Relaxed structures: Hf2S2TeSe

One point defect at a time was put into Hf2S2TeSe: S vacancy (site 2 of 4); S vacancy (site 4 of 4); Se-on-Te antisite (site 1 of 2). The perfect cell has 36 atoms. Its lattice was held, and the atoms relaxed.

Hf2S2TeSe (P3m1), relaxed in PBE+D3(BJ) (GPAW):
{"group": "P3m1", "cell": {"a": 3.691, "c": 24.351}, "sites": [["Hf", "1b", "1/3", "2/3", 0.2565], ["Hf", "1b", "1/3", "2/3", 0.5142], ["Hf", "1b", "1/3", "2/3", 0.7545], ["Hf", "1b", "1/3", "2/3", 0.9968], ["S", "1c", "2/3", "1/3", 0.0545], ["S", "1c", "2/3", "1/3", 0.3122], ["S", "1c", "2/3", "1/3", 0.5694], ["S", "1c", "2/3", "1/3", 0.8117], ["Se", "1a", 0, 0, 0.6878], ["Se", "1a", 0, 0, 0.9303], ["Te", "1a", 0, 0, 0.1773], ["Te", "1a", 0, 0, 0.4348]]}

A neutral S vacancy (site 2 of 4) in Hf2S2TeSe (P3m1), 36-atom cell, relaxed in PBE+D3(BJ) (GPAW):
{"group": "P31m", "cell": {"a": 6.392, "c": 24.351}, "sites": [["Hf", "3c", 0, 0.3333, 0.245], ["Hf", "3c", 0, 0.3337, 0.0024], ["Hf", "3c", 0, 0.3337, 0.4859], ["Hf", "3c", 0, 0.3702, 0.7474], ["S", "1a", 0, 0, 0.1877], ["S", "1a", 0, 0, 0.4307], ["S", "1a", 0, 0, 0.9448], ["S", "2b", "1/3", "2/3", 0.1877], ["S", "2b", "1/3", "2/3", 0.4307], ["S", "2b", "1/3", "2/3", 0.6867], ["S", "2b", "1/3", "2/3", 0.9441], ["Se", "3c", 0, 0.6667, 0.3117], ["Se", "3c", 0, 0.6667, 0.0687], ["Te", "3c", 0, 0.6683, 0.5653], ["Te", "3c", 0, 0.6818, 0.8237]]}

A neutral S vacancy (site 4 of 4) in Hf2S2TeSe (P3m1), 36-atom cell, relaxed in PBE+D3(BJ) (GPAW):
{"group": "P31m", "cell": {"a": 6.392, "c": 24.351}, "sites": [["Hf", "3c", 0, 0.3333, 0.7433], ["Hf", "3c", 0, 0.3334, 0.0033], ["Hf", "3c", 0, 0.3339, 0.4858], ["Hf", "3c", 0, 0.3842, 0.2487], ["S", "1a", 0, 0, 0.4305], ["S", "1a", 0, 0, 0.6876], ["S", "1a", 0, 0, 0.9457], ["S", "2b", "1/3", "2/3", 0.1857], ["S", "2b", "1/3", "2/3", 0.4298], ["S", "2b", "1/3", "2/3", 0.6876], ["S", "2b", "1/3", "2/3", 0.9458], ["Se", "3c", 0, 0.6676, 0.0701], ["Se", "3c", 0, 0.6964, 0.3114], ["Te", "3c", 0, 0.6667, 0.8225], ["Te", "3c", 0, 0.6669, 0.5649]]}

A neutral Se-on-Te antisite (site 1 of 2) in Hf2S2TeSe (P3m1), 36-atom cell, relaxed in PBE+D3(BJ) (GPAW):
{"group": "P31m", "cell": {"a": 6.392, "c": 24.351}, "sites": [["Hf", "3c", 0, 0.6666, 0.0022], ["Hf", "3c", 0, 0.6667, 0.4864], ["Hf", "3c", 0, "2/3", 0.2453], ["Hf", "3c", 0, 0.6708, 0.7457], ["S", "3c", 0, 0.3329, 0.9446], ["S", "3c", 0, 0.3333, 0.4311], ["S", "3c", 0, 0.3333, 0.1881], ["S", "3c", 0, 0.3365, 0.6893], ["Se", "1a", 0, 0, 0.0687], ["Se", "1a", 0, 0, 0.3121], ["Se", "1a", 0, 0, 0.8133], ["Se", "2b", "1/3", "2/3", 0.0687], ["Se", "2b", "1/3", "2/3", 0.3121], ["Te", "1a", 0, 0, 0.5659], ["Te", "2b", "1/3", "2/3", 0.5658], ["Te", "2b", "1/3", "2/3", 0.8243]]}
